Relaxed structures: GaAlAsSb

A uniaxial stress strained GaAlAsSb along [100]. Positive strain is tensile. Indices refer to the conventional cell of the ordered crystal (Pmm2). On the tetragonal axes of the simpler crystal in which Al and Ga aren't told apart, [100] is of the type <100>. The atoms and the rest of the lattice relaxed, so that the only stress is the imposed one.

GaAlAsSb (Pmm2), -2% uniaxial strain along [100], relaxed in PBE (GPAW):
{"group": "Pmm2", "cell": {"a": 4.147, "b": 4.244, "c": 6.024}, "sites": [["Al", "1a", 0, 0, 0.9835], ["As", "1c", 0.5, 0, 0.7507], ["Ga", "1d", 0.5, 0.5, 0.5178], ["Sb", "1b", 0, 0.5, 0.2481]]}

GaAlAsSb (Pmm2), -1% uniaxial strain along [100], relaxed in PBE (GPAW):
{"group": "Pmm2", "cell": {"a": 4.189, "b": 4.243, "c": 5.998}, "sites": [["Al", "1a", 0, 0, 0.9827], ["As", "1c", 0.5, 0, 0.7515], ["Ga", "1d", 0.5, 0.5, 0.5171], ["Sb", "1b", 0, 0.5, 0.2487]]}

GaAlAsSb (Pmm2), +1% uniaxial strain along [100], relaxed in PBE (GPAW):
{"group": "Pmm2", "cell": {"a": 4.24, "b": 4.274, "c": 5.945}, "sites": [["Al", "1a", 0, 0, 0.0188], ["As", "1b", 0, 0.5, 0.247], ["Ga", "1d", 0.5, 0.5, 0.4843], ["Sb", "1c", 0.5, 0, 0.7499]]}

GaAlAsSb (Pmm2), +2% uniaxial strain along [100], relaxed in PBE (GPAW):
{"group": "Pmm2", "cell": {"a": 4.24, "b": 4.316, "c": 5.918}, "sites": [["Al", "1a", 0, 0, 0.0196], ["As", "1b", 0, 0.5, 0.2462], ["Ga", "1d", 0.5, 0.5, 0.4849], ["Sb", "1c", 0.5, 0, 0.7493]]}

GaAlAsSb (Pmm2), +2% uniaxial strain along [100], other dimensions held, relaxed in PBE (GPAW):
{"group": "Pmm2", "cell": {"a": 4.241, "b": 4.316, "c": 5.972}, "sites": [["Al", "1a", 0, 0, 0.0193], ["As", "1b", 0, 0.5, 0.2464], ["Ga", "1d", 0.5, 0.5, 0.485], ["Sb", "1c", 0.5, 0, 0.7493]]}
